Relaxed structures: Ba4Ag3Ga

One point defect at a time was put into Ba4Ag3Ga: Ag vacancy (site 1 of 3); Ba vacancy (next to 6 Ag and 1 Ga). The perfect cell has 32 atoms. Its lattice was held, and the atoms relaxed.

Ba4Ag3Ga (Pmm2), relaxed in r2SCAN:
{"group": "Pmm2", "cell": {"a": 4.756, "b": 4.949, "c": 12.301}, "sites": [["Ag", "1a", 0, 0, 0.7023], ["Ag", "1b", 0, 0.5, 0.5754], ["Ag", "1c", 0.5, 0, 0.1933], ["Ba", "1a", 0, 0, 0.0003], ["Ba", "1b", 0, 0.5, 0.277], ["Ba", "1c", 0.5, 0, 0.5004], ["Ba", "1d", 0.5, 0.5, 0.7819], ["Ga", "1d", 0.5, 0.5, 0.0784]]}

Ba4Ag3Ga (Pmm2), relaxed in PBEsol:
{"group": "Pmm2", "cell": {"a": 4.646, "b": 4.848, "c": 12.102}, "sites": [["Ag", "1a", 0, 0, 0.7021], ["Ag", "1b", 0, 0.5, 0.5748], ["Ag", "1c", 0.5, 0, 0.1941], ["Ba", "1a", 0, 0, 0.9986], ["Ba", "1b", 0, 0.5, 0.2793], ["Ba", "1c", 0.5, 0, 0.4997], ["Ba", "1d", 0.5, 0.5, 0.7811], ["Ga", "1d", 0.5, 0.5, 0.0794]]}

Ba4Ag3Ga (Pmm2), relaxed in r2SCAN+D4:
{"group": "Pmm2", "cell": {"a": 4.736, "b": 4.933, "c": 12.213}, "sites": [["Ag", "1a", 0, 0, 0.7026], ["Ag", "1b", 0, 0.5, 0.5749], ["Ag", "1c", 0.5, 0, 0.1942], ["Ba", "1a", 0, 0, 0.9998], ["Ba", "1b", 0, 0.5, 0.2775], ["Ba", "1c", 0.5, 0, 0.4998], ["Ba", "1d", 0.5, 0.5, 0.7823], ["Ga", "1d", 0.5, 0.5, 0.078]]}

A neutral Ag vacancy (site 1 of 3) in Ba4Ag3Ga (Pmm2), 32-atom cell, relaxed in r2SCAN:
{"group": "Fmm2", "cell": {"a": 9.898, "b": 19.023, "c": 24.601}, "sites": [["Ag", "4a", 0, 0, 0.1478], ["Ag", "8b", 0.25, 0.25, 0.2122], ["Ag", "8c", 0, 0.1248, 0.9031], ["Ag", "8c", 0, 0.1254, 0.4036], ["Ag", "8c", 0, 0.2484, 0.6488], ["Ag", "8d", 0.2406, 0, 0.2146], ["Ba", "4a", 0, 0, 0.0002], ["Ba", "4a", 0, 0, 0.4983], ["Ba", "8b", 0.25, 0.25, 0.3611], ["Ba", "8c", 0, 0.1211, 0.7474], ["Ba", "8c", 0, 0.1265, 0.2496], ["Ba", "8c", 0, 0.25, 0.0001], ["Ba", "8d", 0.2499, 0, 0.8617], ["Ba", "16e", 0.2466, 0.126, 0.1092], ["Ga", "16e", 0.2498, 0.1249, 0.9614]]}

A neutral Ag vacancy (site 1 of 3) in Ba4Ag3Ga (Pmm2), 32-atom cell, relaxed in PBEsol:
{"group": "Fmm2", "cell": {"a": 9.695, "b": 18.585, "c": 24.204}, "sites": [["Ag", "4a", 0, 0, 0.1478], ["Ag", "8b", 0.25, 0.25, 0.2126], ["Ag", "8c", 0, 0.1248, 0.9026], ["Ag", "8c", 0, 0.1253, 0.4031], ["Ag", "8c", 0, 0.2487, 0.649], ["Ag", "8d", 0.2431, 0, 0.2145], ["Ba", "4a", 0, 0, 0.0012], ["Ba", "4a", 0, 0, 0.4989], ["Ba", "8b", 0.25, 0.25, 0.3601], ["Ba", "8c", 0, 0.1219, 0.7485], ["Ba", "8c", 0, 0.1259, 0.2499], ["Ba", "8c", 0, 0.2497, 0.0008], ["Ba", "8d", 0.2498, 0, 0.8605], ["Ba", "16e", 0.2467, 0.1262, 0.1095], ["Ga", "16e", 0.25, 0.1248, 0.9609]]}

A neutral Ag vacancy (site 1 of 3) in Ba4Ag3Ga (Pmm2), 32-atom cell, relaxed in r2SCAN+D4:
{"group": "Fmm2", "cell": {"a": 9.866, "b": 18.943, "c": 24.426}, "sites": [["Ag", "4a", 0, 0, 0.1475], ["Ag", "8b", 0.25, 0.25, 0.2125], ["Ag", "8c", 0, 0.1248, 0.9026], ["Ag", "8c", 0, 0.1253, 0.4033], ["Ag", "8c", 0, 0.2485, 0.6486], ["Ag", "8d", 0.2414, 0, 0.2145], ["Ba", "4a", 0, 0, 0.0004], ["Ba", "4a", 0, 0, 0.499], ["Ba", "8b", 0.25, 0.25, 0.3609], ["Ba", "8c", 0, 0.121, 0.7476], ["Ba", "8c", 0, 0.1264, 0.2499], ["Ba", "8c", 0, 0.2498, 0.0003], ["Ba", "8d", 0.25, 0, 0.8615], ["Ba", "16e", 0.247, 0.1259, 0.109], ["Ga", "16e", 0.2499, 0.1249, 0.4616]]}

A neutral Ba vacancy (next to 6 Ag and 1 Ga) in Ba4Ag3Ga (Pmm2), 32-atom cell, relaxed in r2SCAN:
{"group": "Fmm2", "cell": {"a": 9.898, "b": 19.023, "c": 24.601}, "sites": [["Ag", "8b", 0.25, 0.25, 0.2841], ["Ag", "8c", 0, 0.1239, 0.5873], ["Ag", "8c", 0, 0.1292, 0.0852], ["Ag", "8d", 0.2483, 0, 0.2761], ["Ag", "16e", 0.2488, 0.1301, 0.5242], ["Ba", "4a", 0, 0, 0.4844], ["Ba", "8b", 0.25, 0.25, 0.1251], ["Ba", "8c", 0, 0.1229, 0.238], ["Ba", "8c", 0, 0.1288, 0.7341], ["Ba", "8c", 0, 0.2466, 0.4831], ["Ba", "8d", 0.24, 0, 0.1184], ["Ba", "16e", 0.2368, 0.1195, 0.8787], ["Ga", "4a", 0, 0, 0.3392], ["Ga", "4a", 0, 0, 0.8235], ["Ga", "8c", 0, 0.2463, 0.3379]]}

A neutral Ba vacancy (next to 6 Ag and 1 Ga) in Ba4Ag3Ga (Pmm2), 32-atom cell, relaxed in PBEsol:
{"group": "Fmm2", "cell": {"a": 9.695, "b": 18.585, "c": 24.204}, "sites": [["Ag", "8b", 0.25, 0.25, 0.2832], ["Ag", "8c", 0, 0.1235, 0.5877], ["Ag", "8c", 0, 0.1288, 0.0851], ["Ag", "8d", 0.247, 0, 0.2758], ["Ag", "16e", 0.2492, 0.1293, 0.5242], ["Ba", "4a", 0, 0, 0.4849], ["Ba", "8b", 0.25, 0.25, 0.1252], ["Ba", "8c", 0, 0.1237, 0.2364], ["Ba", "8c", 0, 0.1288, 0.7336], ["Ba", "8c", 0, 0.2464, 0.4836], ["Ba", "8d", 0.2406, 0, 0.1197], ["Ba", "16e", 0.2371, 0.1197, 0.8793], ["Ga", "4a", 0, 0, 0.338], ["Ga", "4a", 0, 0, 0.8244], ["Ga", "8c", 0, 0.246, 0.3378]]}

A neutral Ba vacancy (next to 6 Ag and 1 Ga) in Ba4Ag3Ga (Pmm2), 32-atom cell, relaxed in r2SCAN+D4:
{"group": "Fmm2", "cell": {"a": 9.866, "b": 18.943, "c": 24.426}, "sites": [["Ag", "8b", 0.25, 0.25, 0.2837], ["Ag", "8c", 0, 0.1239, 0.5876], ["Ag", "8c", 0, 0.1289, 0.0853], ["Ag", "8d", 0.2482, 0, 0.2755], ["Ag", "16e", 0.2491, 0.1298, 0.5241], ["Ba", "4a", 0, 0, 0.4843], ["Ba", "8b", 0.25, 0.25, 0.1255], ["Ba", "8c", 0, 0.1231, 0.2377], ["Ba", "8c", 0, 0.1289, 0.7339], ["Ba", "8c", 0, 0.2465, 0.4829], ["Ba", "8d", 0.2401, 0, 0.1189], ["Ba", "16e", 0.2364, 0.1193, 0.879], ["Ga", "4a", 0, 0, 0.3391], ["Ga", "4a", 0, 0, 0.8238], ["Ga", "8c", 0, 0.2463, 0.338]]}
